Relaxed structures: Sr2ZrTiO6

The Ti and Zr atoms of Sr2ZrTiO6 were arranged in different patterns on the sites that they share. All patterns used one cell of 20 atoms with 4 of these sites, and the atoms and the lattice relaxed.

Sr2ZrTiO6 (P4/mcc), unstable to distortion according to a learned potential, relaxed in PBE (ABINIT):
{"group": "P4/mcc", "cell": {"a": 5.664, "c": 8.209}, "sites": [["O", "2a", 0, 0, 0.25], ["O", "2c", 0.5, 0.5, 0.25], ["O", "8m", 0.1972, 0.2866, 0.5], ["Sr", "4f", 0, 0.5, 0.25], ["Ti", "2b", 0, 0, 0], ["Zr", "2d", 0.5, 0.5, 0]]}
